Relaxed structures: Al3GaSb2Bi2

A uniaxial stress strained Al3GaSb2Bi2 along [010]. Positive strain is tensile. Indices refer to the conventional cell of the ordered crystal (Fmm2). On the tetragonal axes of the simpler crystal in which Al and Ga aren't told apart, [010] is of the type <100>. The atoms and the rest of the lattice relaxed, so that the only stress is the imposed one.

Al3GaSb2Bi2 (Fmm2), relaxed in HSE06 (our DFT code):
{"group": "Fmm2", "cell": {"a": 8.841, "b": 8.841, "c": 12.521}, "sites": [["Al", "4a", 0, 0, 0.1213], ["Al", "8b", 0.25, 0.25, 0.3783], ["Bi", "8c", 0, 0.25, 0.25], ["Ga", "4a", 0, 0, 0.6221], ["Sb", "8d", 0.2492, 0, 0.5]]}

Al3GaSb2Bi2 (Fmm2), relaxed in PBEsol+D3(BJ) (GPAW):
{"group": "Fmm2", "cell": {"a": 8.722, "b": 8.722, "c": 12.354}, "sites": [["Al", "4a", 0, 0, 0.3791], ["Al", "8b", 0.25, 0.25, 0.1215], ["Bi", "8d", 0.2497, 0, 0.7502], ["Ga", "4a", 0, 0, 0.8778], ["Sb", "8c", 0, 0.2486, 0.9998]]}

Al3GaSb2Bi2 (Fmm2), relaxed in CAM-B3LYP+SOC (our DFT code):
{"group": "Fmm2", "cell": {"a": 8.821, "b": 8.822, "c": 12.502}, "sites": [["Al", "4a", 0, 0, 0.1217], ["Al", "8b", 0.25, 0.25, 0.378], ["Bi", "8c", 0, 0.2498, 0.25], ["Ga", "4a", 0, 0, 0.6224], ["Sb", "8d", 0.2493, 0, 0.5]]}

Al3GaSb2Bi2 (Fmm2), -1% uniaxial strain along [010], relaxed in HSE06 (our DFT code):
{"group": "Fmm2", "cell": {"a": 8.753, "b": 8.844, "c": 12.577}, "sites": [["Al", "4a", 0, 0, 0.3791], ["Al", "8b", 0.25, 0.25, 0.1221], ["Bi", "8d", 0.2499, 0, 0.2497], ["Ga", "4a", 0, 0, 0.8782], ["Sb", "8c", 0, 0.2492, 0.9996]]}

Al3GaSb2Bi2 (Fmm2), -1% uniaxial strain along [010], relaxed in PBEsol (our DFT code):
{"group": "Fmm2", "cell": {"a": 8.736, "b": 8.826, "c": 12.56}, "sites": [["Al", "4a", 0, 0, 0.3795], ["Al", "8b", 0.25, 0.25, 0.1219], ["Bi", "8d", 0.2498, 0, 0.7499], ["Ga", "4a", 0, 0, 0.8783], ["Sb", "8c", 0, 0.2485, 0.9994]]}

Al3GaSb2Bi2 (Fmm2), -1% uniaxial strain along [010], relaxed in r2SCAN (our DFT code):
{"group": "Fmm2", "cell": {"a": 8.764, "b": 8.854, "c": 12.594}, "sites": [["Al", "4a", 0, 0, 0.3793], ["Al", "8b", 0.25, 0.25, 0.122], ["Bi", "8d", 0.2499, 0, 0.7498], ["Ga", "4a", 0, 0, 0.8783], ["Sb", "8c", 0, 0.2488, 0.9995]]}

Al3GaSb2Bi2 (Fmm2), -1% uniaxial strain along [010], relaxed in PBEsol+D3(BJ) (GPAW):
{"group": "Fmm2", "cell": {"a": 8.635, "b": 8.725, "c": 12.417}, "sites": [["Al", "4a", 0, 0, 0.3796], ["Al", "8b", 0.25, 0.25, 0.1219], ["Bi", "8d", 0.2499, 0, 0.7498], ["Ga", "4a", 0, 0, 0.8781], ["Sb", "8c", 0, 0.2485, 0.9994]]}

Al3GaSb2Bi2 (Fmm2), -1% uniaxial strain along [010], relaxed in CAM-B3LYP+SOC (our DFT code):
{"group": "Fmm2", "cell": {"a": 8.734, "b": 8.823, "c": 12.554}, "sites": [["Al", "4a", 0, 0, 0.3787], ["Al", "8b", 0.25, 0.25, 0.1224], ["Bi", "8d", 0.2497, 0, 0.2497], ["Ga", "4a", 0, 0, 0.8779], ["Sb", "8c", 0, 0.2493, 0.9996]]}

Al3GaSb2Bi2 (Fmm2), -2% uniaxial strain along [010], relaxed in HSE06 (our DFT code):
{"group": "Fmm2", "cell": {"a": 8.665, "b": 8.847, "c": 12.631}, "sites": [["Al", "4a", 0, 0, 0.3796], ["Al", "8b", 0.25, 0.25, 0.1225], ["Bi", "8d", 0.2497, 0, 0.2493], ["Ga", "4a", 0, 0, 0.8785], ["Sb", "8c", 0, 0.2491, 0.9992]]}

Al3GaSb2Bi2 (Fmm2), -2% uniaxial strain along [010], relaxed in PBEsol (our DFT code):
{"group": "Fmm2", "cell": {"a": 8.648, "b": 8.83, "c": 12.618}, "sites": [["Al", "4a", 0, 0, 0.38], ["Al", "8b", 0.25, 0.25, 0.1223], ["Bi", "8d", 0.25, 0, 0.7495], ["Ga", "4a", 0, 0, 0.8785], ["Sb", "8c", 0, 0.2484, 0.999]]}

Al3GaSb2Bi2 (Fmm2), -2% uniaxial strain along [010], relaxed in r2SCAN (our DFT code):
{"group": "Fmm2", "cell": {"a": 8.675, "b": 8.857, "c": 12.649}, "sites": [["Al", "4a", 0, 0, 0.3797], ["Al", "8b", 0.25, 0.25, 0.1223], ["Bi", "8d", 0.2499, 0, 0.2494], ["Ga", "4a", 0, 0, 0.8785], ["Sb", "8c", 0, 0.2487, 0.9991]]}

Al3GaSb2Bi2 (Fmm2), -2% uniaxial strain along [010], relaxed in PBEsol+D3(BJ) (GPAW):
{"group": "Fmm2", "cell": {"a": 8.548, "b": 8.728, "c": 12.478}, "sites": [["Al", "4a", 0, 0, 0.3802], ["Al", "8b", 0.25, 0.25, 0.1224], ["Bi", "8d", 0.2499, 0, 0.2494], ["Ga", "4a", 0, 0, 0.8784], ["Sb", "8c", 0, 0.2484, 0.9989]]}

Al3GaSb2Bi2 (Fmm2), -2% uniaxial strain along [010], relaxed in CAM-B3LYP+SOC (our DFT code):
{"group": "Fmm2", "cell": {"a": 8.646, "b": 8.825, "c": 12.605}, "sites": [["Al", "4a", 0, 0, 0.3791], ["Al", "8b", 0.25, 0.25, 0.1227], ["Bi", "8d", 0.2496, 0, 0.2493], ["Ga", "4a", 0, 0, 0.8782], ["Sb", "8c", 0, 0.2492, 0.9993]]}

Al3GaSb2Bi2 (Fmm2), -3% uniaxial strain along [010], relaxed in HSE06 (our DFT code):
{"group": "Fmm2", "cell": {"a": 8.576, "b": 8.851, "c": 12.685}, "sites": [["Al", "4a", 0, 0, 0.38], ["Al", "8b", 0.25, 0.25, 0.1229], ["Bi", "8d", 0.2496, 0, 0.2489], ["Ga", "4a", 0, 0, 0.8788], ["Sb", "8c", 0, 0.249, 0.9988]]}

Al3GaSb2Bi2 (Fmm2), -3% uniaxial strain along [010], relaxed in PBEsol (our DFT code):
{"group": "Fmm2", "cell": {"a": 8.559, "b": 8.837, "c": 12.678}, "sites": [["Al", "4a", 0, 0, 0.3806], ["Al", "8b", 0.25, 0.25, 0.1227], ["Bi", "8d", 0.2498, 0, 0.249], ["Ga", "4a", 0, 0, 0.8788], ["Sb", "8c", 0, 0.2483, 0.9985]]}

Al3GaSb2Bi2 (Fmm2), -3% uniaxial strain along [010], relaxed in r2SCAN (our DFT code):
{"group": "Fmm2", "cell": {"a": 8.587, "b": 8.86, "c": 12.704}, "sites": [["Al", "4a", 0, 0, 0.3802], ["Al", "8b", 0.25, 0.25, 0.1227], ["Bi", "8d", 0.2498, 0, 0.2491], ["Ga", "4a", 0, 0, 0.8788], ["Sb", "8c", 0, 0.2487, 0.9987]]}

Al3GaSb2Bi2 (Fmm2), -3% uniaxial strain along [010], relaxed in PBEsol+D3(BJ) (GPAW):
{"group": "Fmm2", "cell": {"a": 8.46, "b": 8.732, "c": 12.537}, "sites": [["Al", "4a", 0, 0, 0.3807], ["Al", "8b", 0.25, 0.25, 0.1228], ["Bi", "8d", 0.2497, 0, 0.249], ["Ga", "4a", 0, 0, 0.8787], ["Sb", "8c", 0, 0.2483, 0.9985]]}

Al3GaSb2Bi2 (Fmm2), -3% uniaxial strain along [010], relaxed in CAM-B3LYP+SOC (our DFT code):
{"group": "Fmm2", "cell": {"a": 8.557, "b": 8.828, "c": 12.656}, "sites": [["Al", "4a", 0, 0, 0.3795], ["Al", "8b", 0.25, 0.25, 0.1231], ["Bi", "8d", 0.2495, 0, 0.249], ["Ga", "4a", 0, 0, 0.8785], ["Sb", "8c", 0, 0.2492, 0.9989]]}

Al3GaSb2Bi2 (Fmm2), -3% uniaxial strain along [010], other dimensions held, relaxed in HSE06 (our DFT code):
{"group": "Fmm2", "cell": {"a": 8.576, "b": 8.841, "c": 12.521}, "sites": [["Al", "4a", 0, 0, 0.38], ["Al", "8b", 0.25, 0.25, 0.1229], ["Bi", "8d", 0.2496, 0, 0.2489], ["Ga", "4a", 0, 0, 0.8788], ["Sb", "8c", 0, 0.249, 0.9988]]}

Al3GaSb2Bi2 (Fmm2), -3% uniaxial strain along [010], other dimensions held, relaxed in PBEsol (our DFT code):
{"group": "Fmm2", "cell": {"a": 8.559, "b": 8.823, "c": 12.5}, "sites": [["Al", "4a", 0, 0, 0.3806], ["Al", "8b", 0.25, 0.25, 0.1227], ["Bi", "8d", 0.2499, 0, 0.249], ["Ga", "4a", 0, 0, 0.8788], ["Sb", "8c", 0, 0.2482, 0.9985]]}

Al3GaSb2Bi2 (Fmm2), -3% uniaxial strain along [010], other dimensions held, relaxed in r2SCAN (our DFT code):
{"group": "Fmm2", "cell": {"a": 8.587, "b": 8.851, "c": 12.538}, "sites": [["Al", "4a", 0, 0, 0.3802], ["Al", "8b", 0.25, 0.25, 0.1228], ["Bi", "8d", 0.2498, 0, 0.249], ["Ga", "4a", 0, 0, 0.8788], ["Sb", "8c", 0, 0.2486, 0.9987]]}

Al3GaSb2Bi2 (Fmm2), -3% uniaxial strain along [010], other dimensions held, relaxed in PBEsol+D3(BJ) (GPAW):
{"group": "Fmm2", "cell": {"a": 8.46, "b": 8.722, "c": 12.354}, "sites": [["Al", "4a", 0, 0, 0.3808], ["Al", "8b", 0.25, 0.25, 0.1229], ["Bi", "8d", 0.2497, 0, 0.2489], ["Ga", "4a", 0, 0, 0.8787], ["Sb", "8c", 0, 0.2482, 0.9985]]}

Al3GaSb2Bi2 (Fmm2), -3% uniaxial strain along [010], other dimensions held, relaxed in CAM-B3LYP+SOC (our DFT code):
{"group": "Fmm2", "cell": {"a": 8.557, "b": 8.821, "c": 12.502}, "sites": [["Al", "4a", 0, 0, 0.3795], ["Al", "8b", 0.25, 0.25, 0.1231], ["Bi", "8d", 0.2495, 0, 0.249], ["Ga", "4a", 0, 0, 0.8785], ["Sb", "8c", 0, 0.2491, 0.9989]]}
